Monoclinic Mg2Hg4TeSSe4 from first principles

This crystal was built from MgCd2SSe2 (Immm; itself made from CdSe by substitution) by replacing 50% of the S by Te in an ordered pattern, then replacing Cd by Hg.

Method
Structure relaxed by r2SCAN in a DFT program. Relaxed separately: the hybrid HSE06, PBEsol and the machine-learned potential PET-MAD-S 1.6.

Computing times, on virtual CPUs of a shared Intel Xeon server
Method | k-points | One run
r2SCAN | 6×5×6 | 3.1 min on 2 CPUs
PBEsol | 6×5×6 | 3.6 min on 1 CPU
r2SCAN+rVV10 | 6×5×6 | 95 s on 2 CPUs
HSE06 | 6×5×6 | 4 min on 12 CPUs
HISS | 6×5×6 | 3.2 min on 12 CPUs
PET-MAD-S 1.6 | n/a | under 1 s on 1 CPU
One run is the wall time to compute the 12-atom cell from scratch, at fixed geometry with those k-points, plus any analysis of its bands, orbitals and charges, which differs between methods.

A machine-learned potential finds that this structure, once disturbed, distorts and gains at least 81 meV per atom. The formation energy's elemental references include the S8 molecule. HSE06 tends to make a metal's bands too wide and its moments too large, so a GGA is often nearer to measurement. The density of states is a broadened average over interpolated bands, and can be 20% or more from the value at the Fermi level itself.

Structure
Monoclinic, C2/m (No. 12), with a = 6.930 Å, b = 12.289 Å, c = 6.916 Å, β = 108.4°
Mg 4i (0.221, 0, 0.766)
Te 2d (0, 1/2, 1/2)
S 2a (0, 0, 0)
Se 4h (0, 0.1527, 1/2), 4g (0, 0.3407, 0)
Hg 8j (0.239, 0.1687, 0.244)

Properties
Formation energy (eV/atom): r2SCAN gives −0.492, HSE06 gives −0.462, PBEsol gives −0.428, PET-MAD-S 1.6 gives −0.500
Volume per atom (Å³): r2SCAN gives 23.29, HSE06 gives 23.13, PBEsol gives 22.58, PET-MAD-S 1.6 gives 23.41
Bulk modulus (GPa): PET-MAD-S 1.6 gives 58
Density of states within 0.4 eV of E_F (states/eV per atom): r2SCAN gives 0.30, HSE06 gives 0.24, PBEsol gives 0.33
Highest phonon at Γ (cm⁻¹): r2SCAN gives 271, PBEsol gives 275, PET-MAD-S 1.6 gives 250

It has no band gap in r2SCAN. It has none in HSE06 or HISS either.

Stability
At 0 K, r2SCAN finds it unstable, with imaginary vibration at the zone centre (down to 125i cm⁻¹).